Magnetic moments of Sr2CoWO6 (P21/c)

The starting structure is Materials Project mp-694931.

Method
VASP relaxed the atoms and the lattice in PBE+U, with PBE PAW potentials (O, Co, Sr_sv, W_sv), a 520 eV cutoff, Gaussian smearing of 0.05 eV, U = 3.32 eV on Co d, U = 6.2 eV on W d and 5×4×3 k-points along the computed cell's own vectors. r2SCAN was run once at that geometry, with no U, from the same starting spins. The spins are collinear and spin–orbit coupling is left out, so no moment has an orbital part. An atom's moment is the part within a sphere round it, so the atoms' moments needn't add up to the cell's. In a test, such moments on V to Ni lay typically 0.2 to 0.4 μB from measured ordered moments. In a test, a search of spin orders like the one below ended with antiparallel spins for three in four known antiferromagnets, and with parallel ones for seven in eight ferromagnets.

Computing times, on virtual CPUs of a shared server
Method | k-points | Work | Runs | Total CPU time
PBE+U (VASP) | 5×4×3 | 1 cell of 20 atoms, relaxed | 5 | 6.4 h
r2SCAN (VASP) | 5×4×3 | 1 cell of 20 atoms, fixed geometry | 1 | 2.3 h
A total includes any relaxation, mostly from another method's geometry, and further runs for band edges, spin states, other properties or references, whose cells and meshes can differ.

The PBE+U formation energy is against the pure elements, each relaxed by the same method but with no U on Co or W. It includes the fitted corrections of Wang et al. (2021) that the Materials Project uses: −0.687 eV for each O, −1.638 eV for each Co and −4.438 eV for each W. In a test on known compounds, such values lay typically 0.05 eV per atom from measured enthalpies, and over 0.18 in one case of ten. It doesn't show whether the crystal is stable against other compounds.

Structure
The crystal is monoclinic (P21/c). Its 20-atom cell in JSON:
{"lattice_angstrom": [[5.6796, 0.0, -0.0017], [0.0, 5.6825, 0.0], [-5.6691, 0.0, 8.0377]], "species": ["O", "O", "O", "O", "O", "O", "O", "O", "O", "O", "O", "O", "Co", "Co", "Sr", "Sr", "Sr", "Sr", "W", "W"], "fractional": [[0.2039, 0.5102, 0.2605], [0.7378, 0.7148, 0.4716], [0.3192, 0.7335, 0.0312], [0.3192, 0.7665, 0.5312], [0.7378, 0.7852, 0.9716], [0.2039, 0.9898, 0.7605], [0.7961, 0.0102, 0.2395], [0.2622, 0.2148, 0.0284], [0.6808, 0.2335, 0.4688], [0.6808, 0.2665, 0.9688], [0.2622, 0.2852, 0.5284], [0.7961, 0.4898, 0.7395], [0.0, 0.0, 0.5], [0.0, 0.5, 0.0], [0.2539, 0.9767, 0.2493], [0.2539, 0.5233, 0.7493], [0.7461, 0.4767, 0.2507], [0.7461, 0.0233, 0.7507], [0.5, 0.0, 0.0], [0.5, 0.5, 0.5]]}

Spin moments in μB, in the same order of atoms:
PBE+U: 0.03 0.03 0.03 0.03 0.03 0.03 0.03 0.03 0.03 0.03 0.03 0.03 2.74 2.74 0.00 0.00 0.00 0.00 0.05 0.05
r2SCAN: 0.04 0.05 0.04 0.04 0.05 0.04 0.04 0.05 0.04 0.04 0.05 0.04 2.71 2.71 0.00 0.00 0.00 0.00 0.02 0.02

Results
Property | Method and value
Net spin moment of the 20-atom cell | PBE+U gives 6.00 μB, r2SCAN gives 6.00 μB
Formation energy | PBE+U gives −2.626 eV/atom
Volume | PBE+U gives 12.97 Å³ per atom

In PBE+U the state given has parallel spins, and a gap at the computed k-points. Its spins started with sizes of 4 μB on Co and 0.6 μB on W. The crystal was first relaxed from a start with parallel spins, and one other pattern of signs was then tried at that geometry. The first state is the one given. The other had antiparallel spins that cancel, and lay within 1 meV per atom of Co of it, above or below. So small a difference leaves the true order open. The relaxation kept the symmetry of the atoms and their starting spins. Any distortions of under 0.02 Å were then averaged out.

Experiment
The measured ordered moment of Co is 2.35 μB at 4 K (quoted by Ortega-San Martin et al., 2005; it includes the orbital moment), while PBE+U gives 2.74 μB.